Relaxed structures: Sb2Se2Te

In Sb2Se2Te, every Sb atom was replaced by Al, Sc or Ga. Each began in the structure of Sb2Se2Te, and the atoms and the lattice relaxed within its symmetry.

Al2Se2Te (R3m), unstable to distortion according to a learned potential, relaxed in rev-vdW-DF2 (VASP):
{"group": "R3m", "cell": {"a": 3.772, "c": 28.618}, "sites": [["Al", "3a", 0, 0, 0.3909], ["Al", "3a", 0, 0, 0.6031], ["Se", "3a", 0, 0, 0.7662], ["Se", "3a", 0, 0, 0.9952], ["Te", "3a", 0, 0, 0.2155]]}
